Relaxed structures: HfSn4Se10

In HfSn4Se10, one Se atom in 30 (site 3 of 5) was replaced by As, Te or I. All runs used one cell of 45 atoms, in which the atoms and the lattice relaxed.

HfSn4Se10 (P-3m1), relaxed in rVV10 (our DFT code):
{"group": "P-3m1", "cell": {"a": 3.899, "c": 30.605}, "sites": [["Hf", "1a", 0, 0, 0], ["Se", "2d", "1/3", "2/3", 0.1479], ["Se", "2d", "1/3", "2/3", 0.3471], ["Se", "2d", "1/3", "2/3", 0.547], ["Se", "2d", "1/3", "2/3", 0.7463], ["Se", "2d", "1/3", "2/3", 0.9496], ["Sn", "2c", 0, 0, 0.2007], ["Sn", "2c", 0, 0, 0.4001]]}

HfSn4Se10 (P-3m1), relaxed in LDA (VASP):
{"group": "P-3m1", "cell": {"a": 3.776, "c": 29.794}, "sites": [["Hf", "1a", 0, 0, 0], ["Se", "2d", "1/3", "2/3", 0.1469], ["Se", "2d", "1/3", "2/3", 0.3464], ["Se", "2d", "1/3", "2/3", 0.5467], ["Se", "2d", "1/3", "2/3", 0.7463], ["Se", "2d", "1/3", "2/3", 0.9489], ["Sn", "2c", 0, 0, 0.2002], ["Sn", "2c", 0, 0, 0.3998]]}

As substituting for Se (site 3 of 5) in HfSn4Se10 (P-3m1), 1 in 30, relaxed in r2SCAN+D3(BJ) (our DFT code):
{"group": "P31m", "cell": {"a": 6.615, "c": 30.681}, "sites": [["As", "1a", 0, 0, 0.347], ["Hf", "3c", 0, 0.3333, 0.0019], ["Se", "1a", 0, 0, 0.1522], ["Se", "1a", 0, 0, 0.5456], ["Se", "1a", 0, 0, 0.7485], ["Se", "1a", 0, 0, 0.9521], ["Se", "2b", "1/3", "2/3", 0.1526], ["Se", "2b", "1/3", "2/3", 0.346], ["Se", "2b", "1/3", "2/3", 0.5455], ["Se", "2b", "1/3", "2/3", 0.7485], ["Se", "2b", "1/3", "2/3", 0.9521], ["Se", "3c", 0, 0.6612, 0.4492], ["Se", "3c", 0, 0.6666, 0.0517], ["Se", "3c", 0, 0.6667, 0.8511], ["Se", "3c", 0, 0.6667, 0.6483], ["Se", "3c", 0, 0.6684, 0.2552], ["Sn", "3c", 0, 0.3324, 0.2038], ["Sn", "3c", 0, 0.3332, 0.5969], ["Sn", "3c", 0, 0.3333, 0.7998], ["Sn", "3c", 0, 0.3335, 0.3971]]}

As substituting for Se (site 3 of 5) in HfSn4Se10 (P-3m1), 1 in 30, relaxed in rVV10 (our DFT code):
{"group": "P31m", "cell": {"a": 6.791, "c": 29.969}, "sites": [["As", "1a", 0, 0, 0.344], ["Hf", "3c", 0, 0.3334, 0.0022], ["Se", "1a", 0, 0, 0.1518], ["Se", "1a", 0, 0, 0.5422], ["Se", "1a", 0, 0, 0.7442], ["Se", "1a", 0, 0, 0.9511], ["Se", "2b", "1/3", "2/3", 0.1526], ["Se", "2b", "1/3", "2/3", 0.3436], ["Se", "2b", "1/3", "2/3", 0.5421], ["Se", "2b", "1/3", "2/3", 0.7442], ["Se", "2b", "1/3", "2/3", 0.9511], ["Se", "3c", 0, 0.6602, 0.4515], ["Se", "3c", 0, 0.6664, 0.0533], ["Se", "3c", 0, 0.6667, 0.8518], ["Se", "3c", 0, 0.6669, 0.6501], ["Se", "3c", 0, 0.6702, 0.2605], ["Sn", "3c", 0, 0.3314, 0.2061], ["Sn", "3c", 0, 0.3328, 0.3969], ["Sn", "3c", 0, 0.3331, 0.5961], ["Sn", "3c", 0, 0.3333, 0.798]]}

As substituting for Se (site 3 of 5) in HfSn4Se10 (P-3m1), 1 in 30, relaxed in r2SCAN+rVV10 (our DFT code):
{"group": "P31m", "cell": {"a": 6.589, "c": 31.212}, "sites": [["As", "1a", 0, 0, 0.3471], ["Hf", "3c", 0, 0.3333, 0], ["Se", "1a", 0, 0, 0.1486], ["Se", "1a", 0, 0, 0.5493], ["Se", "1a", 0, 0, 0.75], ["Se", "1a", 0, 0, 0.9508], ["Se", "2b", "1/3", "2/3", 0.1485], ["Se", "2b", "1/3", "2/3", 0.3483], ["Se", "2b", "1/3", "2/3", 0.5495], ["Se", "2b", "1/3", "2/3", 0.7499], ["Se", "2b", "1/3", "2/3", 0.9508], ["Se", "3c", 0, 0.6587, 0.4516], ["Se", "3c", 0, 0.6666, 0.2501], ["Se", "3c", 0, 0.6666, 0.8514], ["Se", "3c", 0, 0.6667, 0.0492], ["Se", "3c", 0, 0.667, 0.6509], ["Sn", "3c", 0, 0.3279, 0.4], ["Sn", "3c", 0, 0.3333, 0.8007], ["Sn", "3c", 0, 0.3334, 0.1993], ["Sn", "3c", 0, 0.3334, 0.6001]]}

Te substituting for Se (site 3 of 5) in HfSn4Se10 (P-3m1), 1 in 30, relaxed in r2SCAN+D3(BJ) (our DFT code):
{"group": "P31m", "cell": {"a": 6.615, "c": 31.296}, "sites": [["Hf", "3c", 0, 0.3333, 0.9992], ["Se", "1a", 0, 0, 0.147], ["Se", "1a", 0, 0, 0.5511], ["Se", "1a", 0, 0, 0.7507], ["Se", "1a", 0, 0, 0.9504], ["Se", "2b", "1/3", "2/3", 0.1468], ["Se", "2b", "1/3", "2/3", 0.3515], ["Se", "2b", "1/3", "2/3", 0.551], ["Se", "2b", "1/3", "2/3", 0.7507], ["Se", "2b", "1/3", "2/3", 0.9504], ["Se", "3c", 0, 0.6651, 0.2476], ["Se", "3c", 0, "2/3", 0.8514], ["Se", "3c", 0, 0.6667, 0.0481], ["Se", "3c", 0, 0.6667, 0.6517], ["Se", "3c", 0, 0.6682, 0.4525], ["Sn", "3c", 0, 0.3333, 0.801], ["Sn", "3c", 0, 0.3334, 0.6014], ["Sn", "3c", 0, 0.3335, 0.1971], ["Sn", "3c", 0, 0.3387, 0.402], ["Te", "1a", 0, 0, 0.344]]}

Te substituting for Se (site 3 of 5) in HfSn4Se10 (P-3m1), 1 in 30, relaxed in rVV10 (our DFT code):
{"group": "P31m", "cell": {"a": 6.771, "c": 30.711}, "sites": [["Hf", "3c", 0, 0.3333, 0.999], ["Se", "1a", 0, 0, 0.1464], ["Se", "1a", 0, 0, 0.5485], ["Se", "1a", 0, 0, 0.7466], ["Se", "1a", 0, 0, 0.949], ["Se", "2b", "1/3", "2/3", 0.146], ["Se", "2b", "1/3", "2/3", 0.3498], ["Se", "2b", "1/3", "2/3", 0.5484], ["Se", "2b", "1/3", "2/3", 0.7466], ["Se", "2b", "1/3", "2/3", 0.949], ["Se", "3c", 0, 0.6642, 0.2515], ["Se", "3c", 0, 0.6667, 0.8519], ["Se", "3c", 0, 0.6667, 0.0491], ["Se", "3c", 0, 0.6667, 0.6538], ["Se", "3c", 0, 0.6682, 0.4555], ["Sn", "3c", 0, 0.3333, 0.7993], ["Sn", "3c", 0, 0.3334, 0.6011], ["Sn", "3c", 0, 0.3336, 0.1987], ["Sn", "3c", 0, 0.3394, 0.4027], ["Te", "1a", 0, 0, 0.3422]]}

Te substituting for Se (site 3 of 5) in HfSn4Se10 (P-3m1), 1 in 30, relaxed in r2SCAN+rVV10 (our DFT code):
{"group": "P31m", "cell": {"a": 6.616, "c": 31.306}, "sites": [["Hf", "3c", 0, 0.3333, 0.999], ["Se", "1a", 0, 0, 0.1469], ["Se", "1a", 0, 0, 0.5511], ["Se", "1a", 0, 0, 0.7504], ["Se", "1a", 0, 0, 0.9502], ["Se", "2b", "1/3", "2/3", 0.1467], ["Se", "2b", "1/3", "2/3", 0.3517], ["Se", "2b", "1/3", "2/3", 0.5511], ["Se", "2b", "1/3", "2/3", 0.7504], ["Se", "2b", "1/3", "2/3", 0.9502], ["Se", "3c", 0, 0.6651, 0.2476], ["Se", "3c", 0, "2/3", 0.8512], ["Se", "3c", 0, 0.6667, 0.0479], ["Se", "3c", 0, 0.6667, 0.6519], ["Se", "3c", 0, 0.6682, 0.4528], ["Sn", "3c", 0, 0.3333, 0.8008], ["Sn", "3c", 0, 0.3334, 0.6015], ["Sn", "3c", 0, 0.3334, 0.1971], ["Sn", "3c", 0, 0.3387, 0.4023], ["Te", "1a", 0, 0, 0.3442]]}

I substituting for Se (site 3 of 5) in HfSn4Se10 (P-3m1), 1 in 30, relaxed in r2SCAN+D3(BJ) (our DFT code):
{"group": "P31m", "cell": {"a": 6.619, "c": 31.489}, "sites": [["Hf", "3c", 0, 0.3333, 0.9979], ["I", "1a", 0, 0, 0.3418], ["Se", "1a", 0, 0, 0.1447], ["Se", "1a", 0, 0, 0.5532], ["Se", "1a", 0, 0, 0.7509], ["Se", "1a", 0, 0, 0.9494], ["Se", "2b", "1/3", "2/3", 0.1446], ["Se", "2b", "1/3", "2/3", 0.3534], ["Se", "2b", "1/3", "2/3", 0.553], ["Se", "2b", "1/3", "2/3", 0.751], ["Se", "2b", "1/3", "2/3", 0.9494], ["Se", "3c", 0, 0.665, 0.2448], ["Se", "3c", 0, 0.6666, 0.6533], ["Se", "3c", 0, 0.6667, 0.851], ["Se", "3c", 0, 0.6667, 0.0464], ["Se", "3c", 0, 0.6745, 0.4546], ["Sn", "3c", 0, 0.3333, 0.801], ["Sn", "3c", 0, 0.3333, 0.1945], ["Sn", "3c", 0, 0.3334, 0.6034], ["Sn", "3c", 0, 0.3492, 0.4055]]}

I substituting for Se (site 3 of 5) in HfSn4Se10 (P-3m1), 1 in 30, relaxed in rVV10 (our DFT code):
{"group": "P31m", "cell": {"a": 6.77, "c": 30.962}, "sites": [["Hf", "3c", 0, 0.3333, 0.9977], ["I", "1a", 0, 0, 0.3405], ["Se", "1a", 0, 0, 0.1437], ["Se", "1a", 0, 0, 0.5508], ["Se", "1a", 0, 0, 0.7472], ["Se", "1a", 0, 0, 0.948], ["Se", "2b", "1/3", "2/3", 0.1433], ["Se", "2b", "1/3", "2/3", 0.3518], ["Se", "2b", "1/3", "2/3", 0.55], ["Se", "2b", "1/3", "2/3", 0.7472], ["Se", "2b", "1/3", "2/3", 0.948], ["Se", "3c", 0, 0.6635, 0.2481], ["Se", "3c", 0, 0.6665, 0.6551], ["Se", "3c", 0, 0.6667, 0.0474], ["Se", "3c", 0, 0.6667, 0.8518], ["Se", "3c", 0, 0.6781, 0.458], ["Sn", "3c", 0, 0.3334, 0.7996], ["Sn", "3c", 0, 0.3336, 0.603], ["Sn", "3c", 0, 0.3337, 0.1955], ["Sn", "3c", 0, 0.3518, 0.4068]]}

I substituting for Se (site 3 of 5) in HfSn4Se10 (P-3m1), 1 in 30, relaxed in LDA (VASP):
{"group": "P31m", "cell": {"a": 6.55, "c": 30.011}, "sites": [["Hf", "3c", 0, 0.3333, 0.9979], ["I", "1a", 0, 0, 0.3406], ["Se", "1a", 0, 0, 0.143], ["Se", "1a", 0, 0, 0.549], ["Se", "1a", 0, 0, 0.7467], ["Se", "1a", 0, 0, 0.9473], ["Se", "2b", "1/3", "2/3", 0.1428], ["Se", "2b", "1/3", "2/3", 0.3512], ["Se", "2b", "1/3", "2/3", 0.5483], ["Se", "2b", "1/3", "2/3", 0.7467], ["Se", "2b", "1/3", "2/3", 0.9473], ["Se", "3c", 0, 0.6641, 0.2489], ["Se", "3c", 0, 0.6665, 0.655], ["Se", "3c", 0, 0.6667, 0.0487], ["Se", "3c", 0, 0.6667, 0.8527], ["Se", "3c", 0, 0.6758, 0.4592], ["Sn", "3c", 0, 0.3332, 0.1955], ["Sn", "3c", 0, 0.3334, 0.7999], ["Sn", "3c", 0, 0.3336, 0.6022], ["Sn", "3c", 0, 0.3494, 0.4068]]}

I substituting for Se (site 3 of 5) in HfSn4Se10 (P-3m1), 1 in 30, relaxed in r2SCAN+rVV10 (our DFT code):
{"group": "P31m", "cell": {"a": 6.62, "c": 31.492}, "sites": [["Hf", "3c", 0, 0.3333, 0.9979], ["I", "1a", 0, 0, 0.3418], ["Se", "1a", 0, 0, 0.1447], ["Se", "1a", 0, 0, 0.553], ["Se", "1a", 0, 0, 0.7509], ["Se", "1a", 0, 0, 0.9494], ["Se", "2b", "1/3", "2/3", 0.1446], ["Se", "2b", "1/3", "2/3", 0.3533], ["Se", "2b", "1/3", "2/3", 0.5528], ["Se", "2b", "1/3", "2/3", 0.7509], ["Se", "2b", "1/3", "2/3", 0.9494], ["Se", "3c", 0, 0.665, 0.2449], ["Se", "3c", 0, 0.6665, 0.6532], ["Se", "3c", 0, 0.6667, 0.8511], ["Se", "3c", 0, 0.6667, 0.0465], ["Se", "3c", 0, 0.6752, 0.4547], ["Sn", "3c", 0, 0.3333, 0.8011], ["Sn", "3c", 0, 0.3333, 0.1946], ["Sn", "3c", 0, 0.3334, 0.6033], ["Sn", "3c", 0, 0.3496, 0.4055]]}
